Relaxed structures: SnGe6Si

One point defect at a time was put into SnGe6Si: Sn vacancy; Ge interstitial. The perfect cell has 32 atoms. Its lattice was held, and the atoms relaxed.

A neutral Sn vacancy in SnGe6Si (P3m1), 32-atom cell, relaxed in r2SCAN:
{"group": "P3m1", "cell": {"a": 8.12, "c": 13.374}, "sites": [["Ge", "1a", 0, 0, 0.6499], ["Ge", "1a", 0, 0, 0.8341], ["Ge", "1b", "1/3", "2/3", 0.1002], ["Ge", "1b", "1/3", "2/3", 0.5839], ["Ge", "1c", "2/3", "1/3", 0.1644], ["Ge", "1c", "2/3", "1/3", 0.3513], ["Ge", "3d", 0.0034, 0.5017, 0.652], ["Ge", "3d", 0.0567, 0.5284, 0.8373], ["Ge", "3d", 0.1668, 0.3336, 0.1606], ["Ge", "3d", 0.1669, 0.3339, 0.35], ["Ge", "3d", 0.3332, 0.1666, 0.5894], ["Ge", "3d", 0.3341, 0.167, 0.1013], ["Si", "1b", "1/3", "2/3", 0.4047], ["Si", "3d", 0.3337, 0.1668, 0.408], ["Sn", "3d", 0.3434, 0.1717, 0.9026]]}

A neutral Sn vacancy in SnGe6Si (P3m1), 32-atom cell, relaxed in PBEsol:
{"group": "P3m1", "cell": {"a": 8.107, "c": 13.375}, "sites": [["Ge", "1a", 0, 0, 0.0826], ["Ge", "1a", 0, 0, 0.5828], ["Ge", "1b", "1/3", "2/3", 0.1648], ["Ge", "1b", "1/3", "2/3", 0.3518], ["Ge", "1c", "2/3", "1/3", 0.6509], ["Ge", "1c", "2/3", "1/3", 0.8349], ["Ge", "3d", 0.0021, 0.5011, 0.5909], ["Ge", "3d", 0.1226, 0.2452, 0.8416], ["Ge", "3d", 0.1634, 0.3267, 0.6553], ["Ge", "3d", 0.3265, 0.1632, 0.1586], ["Ge", "3d", 0.333, 0.1665, 0.3488], ["Ge", "3d", 0.5001, 0.0003, 0.1011], ["Si", "1a", 0, 0, 0.4034], ["Si", "3d", 0.0003, 0.5001, 0.4086], ["Sn", "3d", 0.0238, 0.5119, 0.9018]]}

A neutral Ge interstitial in SnGe6Si (P3m1), 32-atom cell, relaxed in r2SCAN:
33
Lattice="4.0602 -7.0325 0 -8.1204 0 0 0 0 -13.3743" pbc="T T T"
Ge -2.865 -6.631 -12.461
Sn 2.332 -6.287 -12.513
Sn -1.807 -3.528 -12.16
Sn -5.976 -3.248 -12.086
Sn -4.455 -0.48 -12.118
Ge 0.148 -4.978 -11.173
Ge -3.904 -4.674 -11.12
Ge -7.31 -1.351 -10.817
Ge -1.632 -1.304 -10.83
Ge 0.024 -4.733 -8.712
Ge -4.048 -4.772 -8.636
Ge -6.217 -1.201 -8.616
Ge -2.116 -1.245 -8.485
Ge 2.034 -3.556 -7.869
Ge -4.147 -0.018 -7.869
Ge -2.01 -3.604 -7.828
Ge -0.076 -0.047 -7.722
Si -6.052 -3.539 -5.467
Si -4.051 -0.028 -5.469
Si -4.044 -7.017 -5.363
Si -1.967 -3.548 -5.445
Ge -1.977 -5.867 -4.707
Ge 2.036 -5.862 -4.688
Ge -4.009 -2.378 -4.737
Ge 0.055 -2.346 -4.688
Ge -1.841 -5.829 -2.271
Ge -3.955 -2.318 -2.262
Ge 2.163 -5.839 -2.198
Ge 0.12 -2.328 -2.194
Ge -3.842 -6.988 -1.422
Ge -5.963 -3.475 -1.39
Ge -1.926 -3.493 -1.434
Ge -3.925 -0.006 -1.386

A neutral Ge interstitial in SnGe6Si (P3m1), 32-atom cell, relaxed in PBEsol:
33
Lattice="4.0536 -7.021 0 -8.1071 0 0 0 0 -13.3752" pbc="T T T"
Ge -2.662 -6.421 -12.572
Sn 2.463 -6.266 -12.602
Sn -1.807 -3.547 -12.153
Sn -6.07 -3.223 -12.081
Sn -4.289 -0.61 -11.947
Ge 0.157 -5.005 -11.174
Ge -3.973 -4.623 -11.1
Ge -1.604 -1.29 -10.86
Ge -7.225 -1.154 -10.891
Ge 0.013 -4.693 -8.718
Ge -4.059 -4.761 -8.621
Ge -6.185 -1.189 -8.644
Ge -2.094 -1.217 -8.491
Ge -0.083 -7.016 -7.882
Ge 2.023 -3.536 -7.869
Ge -2.024 -3.583 -7.83
Ge -0.054 -0.048 -7.714
Si -6.064 -3.521 -5.469
Si -4.06 -0.042 -5.482
Si -1.981 -3.546 -5.44
Si -4.046 -7.008 -5.346
Ge -1.977 -5.866 -4.691
Ge 2.001 -5.853 -4.724
Ge -4.02 -2.381 -4.726
Ge 0.031 -2.348 -4.684
Ge -1.857 -5.871 -2.234
Ge 2.104 -5.875 -2.238
Ge 0.088 -2.378 -2.192
Ge -3.983 -2.344 -2.244
Ge -5.981 -3.524 -1.379
Ge -1.961 -3.527 -1.425
Ge -7.954 -0.006 -1.44
Ge -3.937 -0.061 -1.287
